Relaxed structures: CsP4F13

One point defect at a time was put into CsP4F13: F vacancy (site 3 of 4); F vacancy (site 4 of 4). The perfect cell has 36 atoms. Its lattice was held, and the atoms relaxed.

CsP4F13 (I-4), relaxed in PBE (GPAW) (doubtful):
{"group": "I-4", "cell": {"a": 10.049, "c": 6.878}, "sites": [["Cs", "2a", 0, 0, 0], ["F", "2c", 0, 0.5, 0.25], ["F", "8g", 0.0811, 0.8082, 0.6296], ["F", "8g", 0.0874, 0.7608, 0.2894], ["F", "8g", 0.1044, 0.3194, 0.978], ["P", "8g", 0.0419, 0.6828, 0.4844]]}

A neutral F vacancy (site 3 of 4) in CsP4F13 (I-4), 36-atom cell, spin-polarized, relaxed in PBE (GPAW) (doubtful):
{"group": "P-4", "cell": {"a": 10.049, "c": 6.878}, "sites": [["Cs", "2g", 0, 0.5, 0.2632], ["F", "1a", 0, 0, 0], ["F", "4h", 0.0767, 0.6909, 0.622], ["F", "4h", 0.0811, 0.7377, 0.9619], ["F", "4h", 0.108, 0.1801, 0.2689], ["F", "4h", 0.2208, 0.4311, 0.9068], ["F", "4h", 0.239, 0.4195, 0.5641], ["F", "4h", 0.2969, 0.6048, 0.2386], ["P", "4h", 0.0393, 0.817, 0.7663], ["P", "4h", 0.3406, 0.4484, 0.7463]]}
